Relaxed structures: Sc2PdAg

One point defect at a time was put into Sc2PdAg: Pd vacancy; Sc-on-Pd antisite; Ag vacancy. The perfect cell has 32 atoms. Its lattice was held, and the atoms relaxed.

Sc2PdAg (Fm-3m), relaxed in r2SCAN+SOC:
{"group": "Fm-3m", "cell": {"a": 6.704}, "sites": [["Ag", "4b", 0, 0, 0.5], ["Pd", "4a", 0, 0, 0], ["Sc", "8c", 0.25, 0.25, 0.25]]}

A neutral Pd vacancy in Sc2PdAg (Fm-3m), 32-atom cell, relaxed in r2SCAN:
{"group": "Fm-3m", "cell": {"a": 13.409}, "sites": [["Ag", "8c", 0.25, 0.25, 0.25], ["Ag", "24e", 0, 0, 0.2526], ["Pd", "4b", 0, 0, 0.5], ["Pd", "24d", 0, 0.25, 0.25], ["Sc", "32f", 0.1241, 0.1241, 0.1241], ["Sc", "32f", 0.1259, 0.1259, 0.3741]]}

A neutral Pd vacancy in Sc2PdAg (Fm-3m), 32-atom cell, relaxed in PBEsol:
{"group": "Fm-3m", "cell": {"a": 13.289}, "sites": [["Ag", "8c", 0.25, 0.25, 0.25], ["Ag", "24e", 0, 0, 0.2531], ["Pd", "4b", 0, 0, 0.5], ["Pd", "24d", 0, 0.25, 0.25], ["Sc", "32f", 0.1239, 0.1239, 0.1239], ["Sc", "32f", 0.126, 0.126, 0.374]]}

A neutral Pd vacancy in Sc2PdAg (Fm-3m), 32-atom cell, relaxed in r2SCAN+SOC:
{"group": "Fm-3m", "cell": {"a": 13.407}, "sites": [["Ag", "8c", 0.25, 0.25, 0.25], ["Ag", "24e", 0, 0, 0.2526], ["Pd", "4b", 0, 0, 0.5], ["Pd", "24d", 0, 0.25, 0.25], ["Sc", "32f", 0.1241, 0.1241, 0.1241], ["Sc", "32f", 0.1259, 0.1259, 0.3741]]}

A neutral Sc-on-Pd antisite in Sc2PdAg (Fm-3m), 32-atom cell, relaxed in r2SCAN:
{"group": "Fm-3m", "cell": {"a": 13.409}, "sites": [["Ag", "8c", 0.25, 0.25, 0.25], ["Ag", "24e", 0, 0, 0.2373], ["Pd", "4b", 0, 0, 0.5], ["Pd", "24d", 0, 0.25, 0.25], ["Sc", "4a", 0, 0, 0], ["Sc", "32f", 0.122, 0.122, 0.378], ["Sc", "32f", 0.1306, 0.1306, 0.1306]]}

A neutral Sc-on-Pd antisite in Sc2PdAg (Fm-3m), 32-atom cell, relaxed in PBEsol:
{"group": "Fm-3m", "cell": {"a": 13.289}, "sites": [["Ag", "8c", 0.25, 0.25, 0.25], ["Ag", "24e", 0, 0, 0.2391], ["Pd", "4b", 0, 0, 0.5], ["Pd", "24d", 0, 0.25, 0.25], ["Sc", "4a", 0, 0, 0], ["Sc", "32f", 0.1225, 0.1225, 0.3775], ["Sc", "32f", 0.13, 0.13, 0.13]]}

A neutral Sc-on-Pd antisite in Sc2PdAg (Fm-3m), 32-atom cell, relaxed in r2SCAN+SOC:
{"group": "Fm-3m", "cell": {"a": 13.407}, "sites": [["Ag", "8c", 0.25, 0.25, 0.25], ["Ag", "24e", 0, 0, 0.2373], ["Pd", "4b", 0, 0, 0.5], ["Pd", "24d", 0, 0.25, 0.25], ["Sc", "4a", 0, 0, 0], ["Sc", "32f", 0.1221, 0.1221, 0.3779], ["Sc", "32f", 0.1307, 0.1307, 0.1307]]}

A neutral Ag vacancy in Sc2PdAg (Fm-3m), 32-atom cell, relaxed in r2SCAN:
{"group": "Fm-3m", "cell": {"a": 13.409}, "sites": [["Ag", "4a", 0, 0, 0], ["Ag", "24d", 0, 0.25, 0.25], ["Pd", "8c", 0.25, 0.25, 0.25], ["Pd", "24e", 0, 0, 0.2483], ["Sc", "32f", 0.1214, 0.1214, 0.3786], ["Sc", "32f", 0.1262, 0.1262, 0.1262]]}

A neutral Ag vacancy in Sc2PdAg (Fm-3m), 32-atom cell, relaxed in PBEsol:
{"group": "Fm-3m", "cell": {"a": 13.289}, "sites": [["Ag", "4a", 0, 0, 0], ["Ag", "24d", 0, 0.25, 0.25], ["Pd", "8c", 0.25, 0.25, 0.25], ["Pd", "24e", 0, 0, 0.2476], ["Sc", "32f", 0.1213, 0.1213, 0.3787], ["Sc", "32f", 0.1262, 0.1262, 0.1262]]}

A neutral Ag vacancy in Sc2PdAg (Fm-3m), 32-atom cell, relaxed in r2SCAN+SOC:
{"group": "Fm-3m", "cell": {"a": 13.407}, "sites": [["Ag", "4a", 0, 0, 0], ["Ag", "24d", 0, 0.25, 0.25], ["Pd", "8c", 0.25, 0.25, 0.25], ["Pd", "24e", 0, 0, 0.2482], ["Sc", "32f", 0.1215, 0.1215, 0.3785], ["Sc", "32f", 0.1262, 0.1262, 0.1262]]}
